Relaxed structures: V4SiSb2

Films of V4SiSb2 with (101) faces were cut to different thicknesses. Each has the bulk's composition, and bare surfaces. The in-plane lattice was held at the bulk's, and all atoms relaxed.

V4SiSb2 (I4/mcm), relaxed in r2SCAN:
{"group": "I4/mcm", "cell": {"a": 9.856, "c": 4.646}, "sites": [["Sb", "8h", 0.143, 0.357, 0.5], ["Si", "4a", 0, 0, 0.25], ["V", "16k", 0.084, 0.2041, 0]]}

V4SiSb2 (I4/mcm), relaxed in PBEsol:
{"group": "I4/mcm", "cell": {"a": 9.727, "c": 4.64}, "sites": [["Sb", "8h", 0.1401, 0.3599, 0.5], ["Si", "4a", 0, 0, 0.25], ["V", "16k", 0.0857, 0.2059, 0]]}

The (101) surface of V4SiSb2 (I4/mcm), 4.2 Å film, relaxed in r2SCAN:
14
Lattice="7.346 0.0081 0 -0.7425 7.3084 0 0 0 16.4703" pbc="T T F"
Sb 4.932 4.567 6.442
Sb 2.114 6.963 6.544
Si 6.486 1.212 7.104
V 4.194 2.073 7.135
V 1.451 1.785 7.552
V -0.414 6.439 7.581
V 4.479 6.697 8.061
V 6.471 3.335 8.41
V 2.895 0.93 8.919
V 4.018 3.585 8.889
V 0.153 0.643 9.335
Si 5.207 1.512 9.366
Sb 1.49 3.061 9.926
Sb 6.018 5.464 10.029

The (101) surface of V4SiSb2 (I4/mcm), 4.2 Å film, relaxed in PBEsol:
14
Lattice="7.2587 0 0 -0.7416 7.2207 0 0 0 16.4703" pbc="T T F"
Sb 4.82 4.509 6.426
Sb 2.092 6.812 6.583
Si 6.402 1.177 7.077
V 4.123 2.021 7.157
V 1.436 1.76 7.553
V -0.429 6.33 7.592
V 4.418 6.594 8.09
V 6.391 3.304 8.38
V 2.856 0.918 8.917
V 3.98 3.568 8.878
V 0.169 0.657 9.313
Si 5.149 1.5 9.394
Sb 1.458 3.086 9.887
Sb 5.99 5.389 10.044

The (101) surface of V4SiSb2 (I4/mcm), 6.3 Å film, relaxed in r2SCAN:
21
Lattice="7.346 0.0081 0 -0.7425 7.3084 0 0 0 18.5645" pbc="T T F"
Sb 4.605 4.529 6.642
Si 6.149 0.943 7.01
V 1.142 1.512 6.974
V 6.613 6.18 7.407
Sb 1.966 6.828 7.439
V 3.881 2.001 7.514
V 6.563 3.25 7.985
Sb 1.788 3.398 8.602
V 4.45 6.587 8.709
V 0.386 0.793 9.101
Si 5.405 1.627 9.282
V 4.346 3.857 9.464
V 3.091 1.175 9.856
Sb -0.551 5.51 9.963
V 6.902 2.944 10.579
V 5.934 0.148 11.051
Sb 2.842 6.037 11.126
V 2.465 3.285 11.157
Si 4.649 2.297 11.554
V 4.984 4.683 11.591
Sb 1.028 1.119 11.923

The (101) surface of V4SiSb2 (I4/mcm), 6.3 Å film, relaxed in PBEsol:
21
Lattice="7.2587 0 0 -0.7416 7.2207 0 0 0 18.5645" pbc="T T F"
Sb 4.619 4.508 6.602
Si 6.102 0.816 7.04
V 1.205 1.338 7.113
V 3.86 1.988 7.445
Sb 2.116 6.645 7.428
V -0.594 6.028 7.51
V 6.458 3.134 7.975
Sb 1.755 3.464 8.462
V 4.439 6.409 8.823
V 0.364 0.792 9.195
Si 5.289 1.545 9.282
V 4.301 3.79 9.37
V 2.955 1.197 9.742
Sb -0.442 5.446 10.103
V 6.75 2.87 10.589
V 5.875 0.169 11.119
V 2.349 3.372 11.055
Sb 2.686 6.13 11.136
Si 4.48 2.279 11.524
V 4.758 4.683 11.451
Sb 1.046 1.181 11.963

The (101) surface of V4SiSb2 (I4/mcm), 8.4 Å film, relaxed in r2SCAN:
28
Lattice="7.346 0.0081 0 -0.7425 7.3084 0 0 0 20.6586" pbc="T T F"
Sb 4.547 4.502 6.595
Si 6.214 1.006 6.955
V 1.146 1.67 7.001
Sb 1.883 6.883 7.319
V 6.538 6.158 7.352
V 3.916 2.043 7.582
V 6.581 3.308 7.987
V 4.398 6.67 8.481
Sb 1.745 3.3 8.917
V 0.446 0.715 9.044
Si 5.553 1.628 9.307
V 4.39 3.832 9.345
V 3.207 1.087 9.797
Sb 6.488 5.507 9.938
Sb 2.963 5.878 10.72
V 6.986 2.989 10.861
V 5.803 0.244 11.313
Si 4.64 2.449 11.352
V 2.401 3.354 11.614
Sb 1.102 0.769 11.742
V 5.052 4.716 12.178
V 3.612 0.769 12.672
V 6.277 2.034 13.077
Sb 0.222 4.494 13.339
V 2.913 5.227 13.306
V 1.702 2.399 13.658
Si 3.979 3.07 13.703
Sb 4.904 6.883 14.064

The (101) surface of V4SiSb2 (I4/mcm), 8.4 Å film, relaxed in PBEsol:
28
Lattice="7.2587 0 0 -0.7416 7.2207 0 0 0 20.6586" pbc="T T F"
Sb 4.463 4.432 6.611
Si 6.127 0.961 6.948
V 1.147 1.615 7.013
V 6.466 6.053 7.361
Sb 1.874 6.738 7.355
V 3.871 1.987 7.583
V 6.51 3.239 7.97
V 4.342 6.555 8.504
Sb 1.733 3.287 8.9
V 0.456 0.703 9.049
Si 5.487 1.594 9.315
V 4.345 3.8 9.348
V 3.145 1.072 9.802
Sb 6.446 5.425 9.945
Sb 2.88 5.812 10.713
V 6.923 2.944 10.856
V 5.723 0.217 11.31
Si 4.58 2.423 11.343
V 2.353 3.314 11.61
Sb 1.076 0.729 11.758
V 4.984 4.682 12.155
V 3.557 0.777 12.688
V 6.197 2.029 13.076
Sb 0.194 4.499 13.304
V 2.86 5.184 13.297
V 1.662 2.401 13.646
Si 3.94 3.055 13.711
Sb 4.863 6.805 14.047

The (101) surface of V4SiSb2 (I4/mcm), 10.5 Å film, relaxed in r2SCAN:
35
Lattice="7.346 0.0081 0 -0.7425 7.3084 0 0 0 22.7527" pbc="T T F"
Sb 4.539 4.497 6.627
Si 6.164 1.045 6.958
V 1.118 1.654 6.972
V 6.514 6.226 7.278
Sb 1.858 6.867 7.36
V 3.862 2.03 7.606
V 6.566 3.308 7.992
V 4.367 6.663 8.487
Sb 1.751 3.335 8.832
V 0.429 0.743 9.049
Si 5.503 1.613 9.28
V 4.33 3.818 9.442
V 3.154 1.076 9.83
Sb 6.49 5.518 9.825
V 6.964 3.012 10.69
Sb 2.967 5.944 10.914
V 5.905 0.221 11.256
Si 4.68 2.331 11.376
V 2.456 3.333 11.497
Sb 1.104 0.988 11.839
V 5.124 4.672 12.063
V 3.588 0.684 12.923
Sb 0.32 4.448 12.927
V 6.195 2.134 13.311
Si 3.882 3.076 13.473
V 2.793 5.248 13.704
Sb 5.236 6.828 13.921
V 1.675 2.454 14.265
V 5.459 4.307 14.761
V 4.465 1.487 15.147
Sb 1.393 7.287 15.392
V 1.022 4.545 15.475
Si 3.249 3.675 15.794
V 3.628 6.027 15.781
Sb 6.849 2.411 16.125

The (101) surface of V4SiSb2 (I4/mcm), 10.5 Å film, relaxed in PBEsol:
35
Lattice="7.2587 0 0 -0.7416 7.2207 0 0 0 22.7527" pbc="T T F"
Sb 4.466 4.425 6.64
Si 6.095 0.988 6.953
V 1.131 1.601 6.987
V 6.458 6.101 7.288
Sb 1.864 6.727 7.395
V 3.835 1.983 7.605
V 6.509 3.238 7.97
V 4.326 6.546 8.516
Sb 1.75 3.313 8.828
V 0.452 0.725 9.054
Si 5.456 1.58 9.292
V 4.301 3.784 9.434
V 3.112 1.055 9.836
Sb 6.465 5.43 9.838
V 6.923 2.959 10.706
Sb 2.888 5.861 10.893
V 5.838 0.185 11.254
Si 4.63 2.306 11.376
V 2.397 3.292 11.499
Sb 1.086 0.937 11.86
V 5.045 4.654 12.047
V 3.54 0.668 12.917
Sb 0.292 4.451 12.915
V 6.133 2.13 13.318
Si 3.823 3.054 13.461
V 2.743 5.209 13.699
Sb 5.184 6.765 13.924
V 1.62 2.437 14.237
V 5.365 4.271 14.783
V 4.389 1.483 15.148
Sb 2.052 0.007 15.358
V 0.959 4.513 15.464
Si 3.169 3.629 15.8
V 3.545 5.974 15.766
Sb 6.754 2.359 16.113
